Relaxed structures: Ir

Shear strain was applied to pure Ir between [001] and [110]. The strain is the decrease of the right angle between them, in hundredths of a radian. Only the atoms relaxed in the strained cells.

Ir (Fm-3m), +1.8% shear strain between [001] and [110], relaxed in PBEsol (our DFT code):
{"group": "C2/m", "cell": {"a": 4.651, "b": 2.708, "c": 2.708, "beta": 124.58}, "sites": [["Ir", "2a", 0, 0, 0]]}

Ir (Fm-3m), +1.8% shear strain between [001] and [110], relaxed in PBE (VASP):
{"group": "C2/m", "cell": {"a": 4.702, "b": 2.738, "c": 2.738, "beta": 124.58}, "sites": [["Ir", "2a", 0, 0, 0]]}

Ir (Fm-3m), +1.8% shear strain between [001] and [110], relaxed in r2SCAN (our DFT code):
{"group": "C2/m", "cell": {"a": 4.668, "b": 2.718, "c": 2.718, "beta": 124.58}, "sites": [["Ir", "2a", 0, 0, 0]]}

Ir (Fm-3m), +1.8% shear strain between [001] and [110], relaxed in RPBE (SIESTA):
{"group": "C2/m", "cell": {"a": 4.724, "b": 2.751, "c": 2.751, "beta": 124.58}, "sites": [["Ir", "2a", 0, 0, 0]]}

Ir (Fm-3m), +3.6% shear strain between [001] and [110], relaxed in PBEsol (our DFT code):
{"group": "C2/m", "cell": {"a": 4.611, "b": 2.708, "c": 2.709, "beta": 123.88}, "sites": [["Ir", "2a", 0, 0, 0]]}

Ir (Fm-3m), +3.6% shear strain between [001] and [110], relaxed in PBE (VASP):
{"group": "C2/m", "cell": {"a": 4.662, "b": 2.738, "c": 2.738, "beta": 123.88}, "sites": [["Ir", "2a", 0, 0, 0]]}

Ir (Fm-3m), +3.6% shear strain between [001] and [110], relaxed in r2SCAN (our DFT code):
{"group": "C2/m", "cell": {"a": 4.628, "b": 2.718, "c": 2.719, "beta": 123.88}, "sites": [["Ir", "2a", 0, 0, 0]]}

Ir (Fm-3m), +3.6% shear strain between [001] and [110], relaxed in RPBE (SIESTA):
{"group": "C2/m", "cell": {"a": 4.684, "b": 2.751, "c": 2.751, "beta": 123.88}, "sites": [["Ir", "2a", 0, 0, 0]]}

Ir (Fm-3m), +5.4% shear strain between [001] and [110], relaxed in PBEsol (our DFT code):
{"group": "C2/m", "cell": {"a": 4.572, "b": 2.708, "c": 2.709, "beta": 123.19}, "sites": [["Ir", "2a", 0, 0, 0]]}

Ir (Fm-3m), +5.4% shear strain between [001] and [110], relaxed in PBE (VASP):
{"group": "C2/m", "cell": {"a": 4.622, "b": 2.738, "c": 2.739, "beta": 123.19}, "sites": [["Ir", "2a", 0, 0, 0]]}

Ir (Fm-3m), +5.4% shear strain between [001] and [110], relaxed in r2SCAN (our DFT code):
{"group": "C2/m", "cell": {"a": 4.588, "b": 2.718, "c": 2.719, "beta": 123.19}, "sites": [["Ir", "2a", 0, 0, 0]]}

Ir (Fm-3m), +5.4% shear strain between [001] and [110], relaxed in RPBE (SIESTA):
{"group": "C2/m", "cell": {"a": 4.643, "b": 2.751, "c": 2.752, "beta": 123.19}, "sites": [["Ir", "2a", 0, 0, 0]]}
